Relaxed structures: Fe5B2Si

In Fe5B2Si, every Si atom was replaced by Ge or Sn. Each began in the structure of Fe5B2Si, and the atoms and the lattice relaxed within its symmetry.

Fe5B2Sn (I4/mcm), spin-polarized, relaxed in r2SCAN (VASP) (doubtful):
{"group": "I4/mcm", "cell": {"a": 5.568, "c": 12.004}, "sites": [["B", "8h", 0.117, 0.383, 0], ["Fe", "4c", 0, 0, 0], ["Fe", "16l", 0.1719, 0.3281, 0.3859], ["Sn", "4a", 0, 0, 0.25]]}

Fe5B2Ge (I4/mcm), held on the lattice of Fe5B2Si, spin-polarized, relaxed in PBE (GPAW):
{"group": "I4/mcm", "cell": {"a": 5.529, "c": 10.335}, "sites": [["B", "8h", 0.1207, 0.3793, 0], ["Fe", "4c", 0, 0, 0], ["Fe", "16l", 0.166, 0.334, 0.3665], ["Ge", "4a", 0, 0, 0.25]]}
